Orthorhombic Ru2Ni2Co from first principles

This crystal was built from Ru2Rh2Co (Immm; itself made from Rh by substitution) by replacing Rh by Ni.

r2SCAN: meta-GGA DFT, gave the structure
PBEsol: plane-wave DFT, relaxed for itself
PET-OMat-S: machine-learned potential, relaxed for itself

Computing times, on virtual CPUs of a shared AMD EPYC server
Method | k-points | One run
r2SCAN | 15×15×15 | 2.6 min on 4 CPUs
PBEsol | 15×15×15 | 1.7 min on 2 CPUs
r2SCAN (second run) | 15×15×15 | 95 s on 2 CPUs
PET-OMat-S | n/a | under 1 s on 1 CPU
PBEsol+DMFT (w2dynamics) | 14×14×14 | not given
One run is the wall time to compute the 5-atom cell from scratch, at fixed geometry with those k-points, plus any analysis of its bands, orbitals and charges, which differs between methods. DMFT's k-points and times are for primitive cells, which can have fewer atoms, and one run covers its bands and all the iterations of its loop.

r2SCAN tends to overstate a metal's moments. The density of states is a broadened average over interpolated bands, and can be 20% or more from the value at the Fermi level itself. Bulk Ru2Ni2Co was computed with parallel spins. At its relaxed geometry under PBEsol, one antiparallel start ends within 15 meV per magnetic atom, so the true order is left open. That test may not hold for r2SCAN, which finds much larger moments.

data_Ru2Ni2Co
_symmetry_space_group_name_H-M 'Immm'
_symmetry_Int_Tables_number 71
_cell_length_a 2.584
_cell_length_b 3.572
_cell_length_c 12.804
_cell_angle_alpha 90
_cell_angle_beta 90
_cell_angle_gamma 90
loop_
_atom_site_label
_atom_site_fract_x
_atom_site_fract_y
_atom_site_fract_z
Co1 0 0 0
Ru1 0 0 0.3998
Ni1 0 0 0.2005

Property | r2SCAN | PBEsol | PET-OMat-S
Formation energy (eV/atom) | 0.171 | 0.119 | 0.121
Spin moment per atom (μB) | 0.59 | 0.21 | n/a
Volume per atom (Å³) | 11.82 | 11.57 | 11.95
Bulk modulus (GPa) | n/a | 277 | 224
Density of states at E_F (states/eV per atom) | 1.17 | 1.37 | n/a
Shear modulus (GPa) | n/a | 135 | 110
Debye temperature from elasticity (K) | n/a | 518 | 470
Highest phonon at Γ (cm⁻¹) | 248 | 256 | 245

It has no band gap in r2SCAN, and the states at the Fermi level are mainly Ru d and Ni d. The hybrid HSE06 in a DFT program has no result, as its relaxation didn't settle in 14 steps. Dynamical mean-field theory (PBEsol+DMFT in w2dynamics; U = 7.3 eV and J = 0.88 eV on Co d; U = 8.5 eV and J = 0.93 eV on Ni d; U = 4.7 eV and J = 0.62 eV on Ru d) describes the paramagnet at 600 K. Such results depend on U and J. The paramagnet is a Fermi liquid. It has a mass enhancement of 1.6 and no large unscreened d moment.

At 0 K, r2SCAN finds no imaginary vibration at the zone centre. In r2SCAN it is unstable against its elements.